Relaxed structures from a DFT study of interstitial O in RuSi (P213)

They can include metastable forms and reference structures, such as a clean host or a free molecule. Learned potentials proposed many of the starting structures, and made any amorphous part.

A periodic cell (ORu36Si36, charge -2), relaxed in r2SCAN:
73
Lattice="0 -4.7051 -9.4102 -9.4102 0 4.7051 -4.7051 9.4102 0" pbc="T T T"
Ru -5.265 2.841 -7.602
Si -2.816 -2.747 -7.455
Si -5.072 -4.337 -6.682
Si -5.12 0.422 -6.667
Si -5.143 5.094 -6.664
Ru -7.572 -0.511 -6.543
Ru -2.923 -0.531 -6.482
Ru -7.586 4.136 -6.514
Ru -6.322 -2.96 -5.377
Ru -1.785 -2.927 -5.253
Ru -11.208 1.802 -5.288
Si -9.133 -1.88 -5.188
Ru -6.472 1.793 -5.244
Si -4.237 -1.924 -5.075
Si -9.01 2.813 -5.111
Si -4.284 2.764 -5.113
Si -11.333 -0.386 -4.304
Si -6.612 -0.394 -4.289
Si -1.929 -0.397 -4.283
Si -11.367 4.33 -4.304
Si -6.625 4.276 -4.299
Ru -8.945 -4.216 -4.185
Ru -8.871 0.644 -4.161
O -7.754 -1.839 -4.093
Ru -4.141 0.555 -4.127
Ru -8.809 5.242 -4.128
Ru -4.142 5.255 -4.145
Ru -10.076 -1.806 -2.909
Ru -5.216 -1.835 -2.864
Ru -10.005 2.93 -2.915
Ru -5.256 2.904 -2.907
Ru -5.254 7.602 -2.939
Si -12.194 1.949 -2.764
Si -7.457 1.925 -2.763
Si -2.773 1.944 -2.781
Si -7.456 6.645 -2.772
Si -7.466 -2.844 -2.67
Si -9.821 0.401 -1.945
Si -5.104 0.388 -1.916
Si -9.805 5.117 -1.93
Si -5.106 5.111 -1.939
Ru -2.873 -0.553 -1.784
Ru -7.601 4.128 -1.796
Ru -12.325 4.162 -1.795
Ru -2.896 4.156 -1.804
Ru -7.597 -0.55 -1.711
Ru -11.199 1.805 -0.559
Ru -6.483 1.795 -0.562
Ru -1.832 1.793 -0.588
Ru -6.479 6.49 -0.576
Ru -11.198 6.473 -0.523
Si -9.004 -1.953 -0.435
Si -8.996 2.775 -0.417
Si -4.277 2.761 -0.438
Si -8.981 7.468 -0.423
Si -4.293 7.489 -0.413
Si -11.348 4.279 0.417
Si -6.625 4.3 0.392
Si -6.62 8.983 0.418
Si -6.645 -0.397 0.455
Ru -4.128 0.543 0.549
Ru -8.834 5.269 0.535
Ru -4.114 5.27 0.531
Ru -8.85 0.588 0.578
Ru -5.241 2.935 1.737
Ru -9.969 2.911 1.796
Ru -9.949 7.598 1.786
Si -7.448 1.961 1.929
Si -7.462 6.625 1.941
Si -12.178 6.653 1.923
Si -9.821 0.393 2.78
Si -9.806 5.134 2.753
Ru -12.315 8.84 2.89

A periodic cell (ORu36Si36), relaxed in r2SCAN:
73
Lattice="0 -4.7051 -9.4102 -9.4102 0 4.7051 -4.7051 9.4102 0" pbc="T T T"
Ru -5.277 2.889 -7.656
Si -2.862 -2.766 -7.461
Si -5.113 -4.289 -6.65
Si -5.122 0.422 -6.667
Si -5.158 5.069 -6.686
Ru -7.609 -0.57 -6.483
Ru -2.924 -0.533 -6.516
Ru -7.6 4.163 -6.515
Ru -6.517 -2.931 -5.269
Ru -1.765 -2.882 -5.292
Ru -11.205 1.802 -5.299
Ru -6.489 1.807 -5.293
Si -9.036 -1.959 -5.18
Si -4.288 -1.938 -5.146
Si -8.977 2.766 -5.129
Si -4.291 2.782 -5.146
Si -11.371 -0.386 -4.374
Si -11.349 4.229 -4.366
Si -6.618 -0.367 -4.281
Si -1.937 -0.407 -4.324
Si -6.628 4.321 -4.32
Ru -8.904 -4.189 -4.216
Ru -8.841 0.57 -4.156
Ru -4.136 0.578 -4.179
Ru -8.837 5.26 -4.167
Ru -4.113 5.307 -4.202
Ru -10.156 -1.842 -3.056
Ru -5.241 -1.798 -2.96
Ru -5.256 2.939 -2.952
Si -7.21 -3.089 -2.861
Ru -9.966 2.905 -2.94
Ru -5.271 7.617 -2.931
Si -12.168 1.925 -2.795
Si -7.428 1.931 -2.776
Si -2.763 1.968 -2.844
Si -7.474 6.653 -2.799
O -8.39 -2.064 -2.142
Si -9.833 0.384 -1.978
Si -5.097 0.461 -1.964
Si -5.11 5.14 -1.993
Ru -2.903 4.17 -1.853
Si -9.762 5.088 -1.938
Ru -2.918 -0.559 -1.828
Ru -7.37 -0.376 -1.787
Ru -12.305 4.139 -1.843
Ru -7.593 4.154 -1.824
Ru -1.832 1.781 -0.667
Ru -11.186 1.797 -0.589
Ru -6.49 6.497 -0.593
Ru -6.45 1.886 -0.545
Ru -11.078 6.479 -0.54
Si -4.295 7.475 -0.456
Si -8.956 -1.908 -0.409
Si -8.97 2.766 -0.442
Si -4.261 2.796 -0.42
Si -8.93 7.472 -0.404
Si -6.57 -0.347 0.438
Si -11.327 4.285 0.376
Si -6.608 4.294 0.387
Si -6.642 9.003 0.369
Ru -8.832 0.542 0.503
Ru -4.138 0.56 0.534
Ru -4.14 5.275 0.521
Ru -8.787 5.252 0.562
Ru -9.949 2.91 1.751
Ru -5.253 2.916 1.81
Ru -9.934 7.61 1.792
Si -7.468 1.948 1.907
Si -12.151 6.659 1.896
Si -7.468 6.655 1.924
Si -9.828 0.412 2.714
Si -9.805 5.111 2.755
Ru -12.317 8.854 2.86

A periodic cell (ORu80Si80), relaxed in r2SCAN:
161
Lattice="4.7051 9.4102 9.4102 9.4102 -4.7051 9.4102 4.7051 9.4102 -9.4102" pbc="T T T"
Ru 6.497 8.834 -6.516
Si 5.112 7.466 -5.117
Si 7.476 8.991 -4.296
Ru 5.285 10.002 -4.16
Si 7.528 13.76 -4.242
Ru 5.263 5.266 -4.137
Ru 4.142 7.632 -2.924
Ru 8.846 7.62 -2.927
Ru 8.873 12.328 -2.892
Si 6.64 6.647 -2.773
Si 6.661 11.356 -2.768
Si 8.985 5.106 -1.952
Si 4.289 5.116 -1.932
Si 8.996 9.823 -1.944
Si 9.009 14.538 -1.932
Ru 6.493 4.136 -1.792
Ru 11.193 8.843 -1.805
Ru 6.494 8.853 -1.799
Ru 7.614 6.493 -0.579
Ru 12.276 6.467 -0.635
Ru 7.618 11.203 -0.566
Ru 2.891 1.778 -0.533
Si 5.118 2.754 -0.423
Si 5.123 7.477 -0.418
Si 9.816 7.459 -0.431
Si 9.827 12.18 -0.413
Si 7.469 4.288 0.408
Si 12.155 4.278 0.395
Si 7.471 8.999 0.402
Si 12.141 9.023 0.368
Si 7.469 13.696 0.41
Ru 0.491 0.511 0.525
Si 2.779 4.332 0.453
Ru 9.948 5.247 0.548
Ru 5.276 5.274 0.56
Ru 5.274 9.978 0.558
Ru 9.959 9.978 0.556
Ru 9.973 14.675 0.558
Ru 13.357 7.564 1.675
Ru 4.179 2.913 1.778
Ru 8.843 2.907 1.786
Ru 4.154 7.637 1.788
Ru 8.839 7.614 1.777
Ru 8.844 12.327 1.79
Ru 8.821 16.999 1.786
Si 2.189 1.62 1.882
Si 6.647 1.94 1.938
Si 6.642 6.653 1.936
Si 11.347 11.346 1.935
Si 6.645 11.351 1.939
Si 11.35 16.034 1.938
Si 11.239 6.628 1.964
O 15.125 7.342 2.6
Si 13.681 9.794 2.749
Si 4.353 0.391 2.793
Si 8.983 5.107 2.765
Si 13.647 5.06 2.752
Si 4.311 5.164 2.77
Si 8.981 9.827 2.759
Si 8.992 14.524 2.767
Ru 11.194 4.146 2.915
Ru 6.501 4.152 2.917
Ru 6.503 8.854 2.915
Ru 11.162 8.857 2.919
Ru 11.195 13.55 2.918
Ru 7.636 1.792 4.139
Ru 12.322 1.786 4.147
Ru 7.628 6.499 4.139
Ru 12.34 6.516 4.14
Ru 7.623 11.204 4.146
Ru 12.326 11.192 4.133
Ru 12.32 15.904 4.141
Ru 3.027 1.775 4.189
Si 5.18 2.777 4.325
Si 9.833 2.764 4.299
Si 5.151 7.496 4.322
Si 9.825 7.472 4.3
Si 14.555 7.492 4.32
Si 9.824 12.176 4.3
Si 14.534 12.168 4.281
Si 7.492 -0.412 5.118
Si 7.487 4.298 5.123
Si 12.179 4.309 5.119
Si 7.48 9.002 5.123
Si 12.171 8.995 5.113
Si 7.472 13.699 5.127
Si 12.173 13.695 5.116
Ru 14.678 9.944 5.234
Ru 5.308 0.56 5.277
Ru 9.982 0.563 5.28
Ru 5.286 5.276 5.276
Ru 9.972 5.268 5.273
Ru 5.276 9.975 5.271
Ru 9.969 9.978 5.275
Ru 14.669 14.667 5.257
Ru 8.857 -1.789 6.489
Ru 8.854 2.914 6.497
Ru 4.156 7.632 6.522
Ru 8.853 7.619 6.495
Ru 13.54 7.62 6.511
Ru 8.843 12.321 6.51
Ru 13.546 12.308 6.482
Si 6.637 -2.763 6.601
Si 6.657 1.946 6.646
Si 11.354 1.942 6.649
Si 6.654 6.644 6.648
Si 11.343 6.643 6.648
Si 11.348 11.344 6.64
Si 16.058 11.341 6.628
Si 6.642 11.348 6.656
Si 9.001 0.41 7.487
Si 8.999 5.116 7.474
Si 13.706 5.132 7.458
Si 8.993 9.826 7.482
Si 13.7 9.825 7.458
Ru 11.198 -0.569 7.646
Ru 6.505 4.149 7.625
Ru 11.201 4.143 7.625
Ru 6.504 8.839 7.614
Ru 11.196 8.843 7.621
Ru 15.901 8.847 7.613
Ru 15.882 13.528 7.609
Ru 7.613 1.802 8.84
Ru 12.332 1.801 8.845
Ru 12.324 11.193 8.843
Ru 17.023 11.187 8.843
Ru 7.624 6.492 8.85
Ru 12.326 6.492 8.851
Si 9.776 -1.963 8.962
Si 9.828 2.762 9.006
Si 5.105 7.467 8.989
Si 9.829 7.467 8.998
Si 14.53 7.47 8.994
Si 14.521 12.163 8.99
Si 7.473 4.288 9.826
Si 12.177 4.294 9.825
Si 7.461 8.937 9.79
Si 12.18 8.99 9.819
Ru 9.963 0.57 9.983
Ru 9.972 5.269 9.972
Ru 9.98 9.961 9.976
Ru 14.677 9.966 9.97
Ru 8.843 2.917 11.198
Ru 8.85 7.615 11.204
Ru 13.559 7.615 11.199
Si 11.359 6.629 11.35
Si 11.389 1.923 11.368
Si 16.037 11.341 11.355
Si 8.994 5.113 12.175
Si 13.709 5.122 12.175
Si 13.706 9.819 12.175
Ru 11.439 -0.365 12.335
Ru 11.197 4.144 12.313
Ru 11.223 8.833 12.328
Ru 15.904 8.849 12.33
Ru 12.369 1.875 13.608
Ru 12.333 6.487 13.555
Si 9.828 7.463 13.698
Si 14.536 7.469 13.702
Si 12.175 4.284 14.528
Si 13.699 5.113 16.875

A periodic cell (ORu36Si36), relaxed in HSE06:
73
Lattice="0 -4.7051 -9.4102 -9.4102 0 4.7051 -4.7051 9.4102 0" pbc="T T T"
Ru -5.286 2.907 -7.667
Si -2.854 -2.757 -7.464
Si -5.109 -4.295 -6.652
Si -5.12 0.418 -6.666
Si -5.156 5.074 -6.691
Ru -7.622 -0.583 -6.473
Ru -2.939 -0.546 -6.504
Ru -7.611 4.15 -6.503
Ru -6.503 -2.945 -5.28
Ru -1.762 -2.891 -5.305
Ru -11.188 1.789 -5.313
Ru -6.475 1.794 -5.301
Si -9.034 -1.965 -5.176
Si -4.295 -1.939 -5.143
Si -8.977 2.762 -5.124
Si -4.292 2.776 -5.143
Si -11.37 -0.387 -4.374
Si -11.356 4.229 -4.373
Si -6.634 -0.371 -4.282
Si -1.943 -0.402 -4.328
Si -6.635 4.324 -4.323
Ru -8.902 -4.188 -4.212
Ru -4.13 0.588 -4.163
Ru -8.829 5.277 -4.157
Ru -4.104 5.315 -4.188
Ru -8.839 0.588 -4.145
Ru -10.15 -1.843 -3.061
Ru -5.249 -1.786 -2.97
Ru -9.976 2.924 -2.95
Ru -5.262 2.953 -2.965
Si -7.224 -3.073 -2.856
Ru -5.28 7.63 -2.947
Si -12.162 1.93 -2.792
Si -7.424 1.931 -2.768
Si -2.759 1.97 -2.839
Si -7.469 6.658 -2.796
O -8.402 -2.055 -2.143
Si -9.827 0.384 -1.984
Si -5.098 0.451 -1.963
Si -5.105 5.136 -1.995
Si -9.753 5.089 -1.943
Ru -2.932 -0.571 -1.815
Ru -7.376 -0.397 -1.777
Ru -12.321 4.135 -1.835
Ru -7.606 4.142 -1.81
Ru -2.914 4.156 -1.839
Ru -1.815 1.776 -0.679
Ru -11.172 1.789 -0.605
Ru -6.433 1.878 -0.557
Ru -11.065 6.472 -0.56
Ru -6.473 6.488 -0.608
Si -4.297 7.465 -0.452
Si -8.962 -1.918 -0.412
Si -8.969 2.76 -0.437
Si -4.261 2.787 -0.419
Si -8.933 7.469 -0.403
Si -6.577 -0.344 0.432
Si -11.331 4.292 0.37
Si -6.613 4.298 0.383
Si -6.647 9.009 0.363
Ru -8.828 0.555 0.523
Ru -4.13 0.571 0.548
Ru -4.13 5.28 0.538
Ru -8.779 5.268 0.573
Ru -9.958 2.923 1.741
Ru -5.261 2.929 1.799
Ru -9.94 7.621 1.781
Si -7.462 1.951 1.91
Si -12.142 6.658 1.897
Si -7.458 6.657 1.93
Si -9.826 0.406 2.711
Si -9.798 5.108 2.751
Ru -12.331 8.835 2.873

A periodic cell (ORu36Si36, charge -2), relaxed in HSE06:
73
Lattice="0 -4.7051 -9.4102 -9.4102 0 4.7051 -4.7051 9.4102 0" pbc="T T T"
Ru -5.282 2.862 -7.61
Si -2.811 -2.738 -7.462
Si -5.065 -4.343 -6.687
Si -5.121 0.411 -6.666
Si -5.142 5.102 -6.673
Ru -7.586 -0.529 -6.543
Ru -2.941 -0.544 -6.464
Ru -7.6 4.121 -6.497
Ru -6.316 -2.999 -5.396
Ru -1.783 -2.932 -5.274
Ru -11.187 1.792 -5.297
Ru -6.464 1.78 -5.263
Si -9.108 -1.907 -5.159
Si -4.253 -1.94 -5.084
Si -9.01 2.809 -5.098
Si -4.294 2.76 -5.11
Si -11.344 -0.374 -4.314
Si -6.631 -0.403 -4.296
Si -1.933 -0.395 -4.289
Si -11.374 4.322 -4.316
Si -6.626 4.282 -4.306
Ru -8.932 -4.226 -4.167
O -7.728 -1.838 -4.099
Ru -4.126 0.574 -4.113
Ru -8.851 0.655 -4.135
Ru -8.789 5.247 -4.116
Ru -4.132 5.274 -4.134
Ru -10.086 -1.762 -2.92
Ru -5.217 -1.818 -2.89
Ru -10.012 2.948 -2.918
Ru -5.265 2.921 -2.92
Ru -5.27 7.62 -2.943
Si -7.451 1.934 -2.752
Si -2.765 1.95 -2.773
Si -12.184 1.956 -2.76
Si -7.452 6.646 -2.765
Si -7.467 -2.819 -2.684
Si -9.818 0.41 -1.941
Si -5.106 0.38 -1.924
Si -9.798 5.12 -1.939
Si -5.103 5.113 -1.943
Ru -2.89 -0.572 -1.773
Ru -12.35 4.143 -1.778
Ru -7.611 4.115 -1.782
Ru -2.912 4.145 -1.791
Ru -7.625 -0.565 -1.697
Ru -11.19 1.797 -0.564
Ru -6.469 1.781 -0.573
Ru -1.817 1.781 -0.601
Ru -6.467 6.476 -0.583
Ru -11.185 6.463 -0.545
Si -9.024 -1.952 -0.426
Si -8.999 2.772 -0.409
Si -4.276 2.751 -0.436
Si -8.986 7.464 -0.424
Si -4.293 7.481 -0.408
Si -6.653 -0.398 0.449
Si -11.354 4.29 0.412
Si -6.629 4.3 0.39
Si -6.624 8.99 0.41
Ru -8.827 5.282 0.542
Ru -8.841 0.6 0.593
Ru -4.117 0.552 0.558
Ru -4.103 5.287 0.554
Ru -5.243 2.943 1.722
Ru -9.98 2.936 1.785
Ru -9.959 7.607 1.771
Si -7.439 1.961 1.934
Si -12.165 6.649 1.926
Si -7.463 6.627 1.947
Si -9.809 0.395 2.783
Si -9.794 5.134 2.754
Ru -12.327 8.814 2.893

A periodic cell (ORu36Si36), relaxed in DD-RSH-CAM:
73
Lattice="0 -4.7051 -9.4102 -9.4102 0 4.7051 -4.7051 9.4102 0" pbc="T T T"
Ru -5.281 2.899 -7.662
Si -2.854 -2.76 -7.463
Si -5.111 -4.294 -6.652
Si -5.121 0.419 -6.667
Si -5.158 5.073 -6.69
Ru -7.618 -0.577 -6.476
Ru -2.933 -0.539 -6.507
Ru -7.606 4.156 -6.507
Ru -6.51 -2.94 -5.274
Ru -1.763 -2.888 -5.297
Ru -11.195 1.794 -5.308
Ru -6.479 1.799 -5.297
Si -9.036 -1.962 -5.177
Si -4.293 -1.938 -5.143
Si -8.977 2.764 -5.125
Si -4.292 2.779 -5.144
Si -11.37 -0.388 -4.373
Si -11.354 4.227 -4.372
Si -6.628 -0.37 -4.282
Si -1.942 -0.405 -4.326
Si -6.634 4.322 -4.322
Ru -8.904 -4.189 -4.215
Ru -8.839 0.585 -4.152
Ru -4.133 0.585 -4.172
Ru -8.833 5.27 -4.163
Ru -4.109 5.313 -4.195
Ru -10.15 -1.843 -3.057
Ru -5.245 -1.791 -2.965
Ru -5.259 2.947 -2.959
Si -7.222 -3.076 -2.856
Ru -9.972 2.916 -2.945
Ru -5.276 7.624 -2.939
Si -12.164 1.928 -2.793
Si -7.425 1.932 -2.772
Si -2.76 1.97 -2.841
Si -7.471 6.656 -2.797
O -8.396 -2.055 -2.14
Si -9.831 0.386 -1.984
Si -5.096 0.454 -1.965
Si -5.107 5.137 -1.995
Si -9.756 5.088 -1.941
Ru -2.927 -0.567 -1.82
Ru -7.372 -0.387 -1.785
Ru -12.314 4.139 -1.839
Ru -7.601 4.148 -1.814
Ru -2.909 4.163 -1.843
Ru -1.823 1.778 -0.675
Ru -11.178 1.792 -0.597
Ru -6.439 1.88 -0.553
Ru -6.48 6.491 -0.601
Ru -11.07 6.472 -0.549
Si -4.297 7.469 -0.454
Si -8.961 -1.915 -0.412
Si -8.969 2.762 -0.439
Si -4.262 2.791 -0.419
Si -8.933 7.47 -0.404
Si -6.574 -0.347 0.434
Si -11.33 4.288 0.373
Si -6.611 4.295 0.385
Si -6.646 9.006 0.365
Ru -8.83 0.548 0.512
Ru -4.134 0.568 0.54
Ru -4.135 5.278 0.529
Ru -8.781 5.261 0.567
Ru -9.952 2.917 1.746
Ru -5.255 2.922 1.806
Ru -9.936 7.615 1.787
Si -7.463 1.95 1.909
Si -12.146 6.659 1.898
Si -7.461 6.655 1.928
Si -9.828 0.408 2.711
Si -9.8 5.109 2.752
Ru -12.327 8.845 2.867

A periodic cell (ORu36Si36, charge -2), relaxed in DD-RSH-CAM:
73
Lattice="0 -4.7051 -9.4102 -9.4102 0 4.7051 -4.7051 9.4102 0" pbc="T T T"
Ru -5.276 2.849 -7.605
Si -2.813 -2.739 -7.456
Si -5.067 -4.34 -6.686
Si -5.12 0.415 -6.668
Si -5.143 5.095 -6.669
Ru -7.579 -0.519 -6.541
Ru -2.936 -0.537 -6.469
Ru -7.595 4.126 -6.504
Ru -6.316 -2.987 -5.391
Ru -1.782 -2.933 -5.263
Ru -11.194 1.795 -5.296
Ru -6.464 1.782 -5.253
Si -9.11 -1.903 -5.164
Si -4.248 -1.934 -5.079
Si -9.011 2.813 -5.1
Si -4.291 2.76 -5.109
Si -11.341 -0.378 -4.312
Si -6.629 -0.402 -4.294
Si -1.932 -0.395 -4.287
Si -11.374 4.322 -4.315
Si -6.627 4.28 -4.304
Ru -8.944 -4.222 -4.175
O -7.74 -1.832 -4.091
Ru -4.13 0.567 -4.115
Ru -8.863 0.656 -4.15
Ru -8.797 5.246 -4.118
Ru -4.134 5.267 -4.138
Ru -10.087 -1.785 -2.919
Ru -5.216 -1.825 -2.878
Ru -10.011 2.941 -2.916
Ru -5.262 2.914 -2.915
Ru -5.264 7.612 -2.943
Si -7.453 1.931 -2.756
Si -2.766 1.948 -2.775
Si -12.187 1.955 -2.761
Si -7.452 6.646 -2.766
Si -7.465 -2.823 -2.685
Si -9.819 0.405 -1.945
Si -5.103 0.383 -1.92
Si -9.799 5.118 -1.937
Si -5.103 5.112 -1.943
Ru -2.884 -0.563 -1.775
Ru -7.607 4.119 -1.787
Ru -2.906 4.148 -1.796
Ru -12.341 4.151 -1.785
Ru -7.611 -0.557 -1.698
Ru -11.193 1.801 -0.562
Ru -6.473 1.787 -0.57
Ru -1.819 1.785 -0.598
Ru -6.471 6.48 -0.581
Ru -11.191 6.465 -0.54
Si -9.018 -1.953 -0.43
Si -8.998 2.773 -0.411
Si -4.276 2.754 -0.437
Si -8.985 7.466 -0.423
Si -4.296 7.483 -0.409
Si -11.352 4.286 0.412
Si -6.629 4.301 0.389
Si -6.624 8.988 0.414
Si -6.652 -0.398 0.451
Ru -8.83 5.28 0.537
Ru -4.103 5.282 0.544
Ru -8.844 0.598 0.588
Ru -4.121 0.552 0.556
Ru -5.242 2.942 1.725
Ru -9.975 2.926 1.79
Ru -9.956 7.605 1.777
Si -7.44 1.962 1.932
Si -7.462 6.627 1.946
Si -12.17 6.65 1.925
Si -9.798 5.134 2.749
Si -9.813 0.393 2.779
Ru -12.326 8.822 2.892
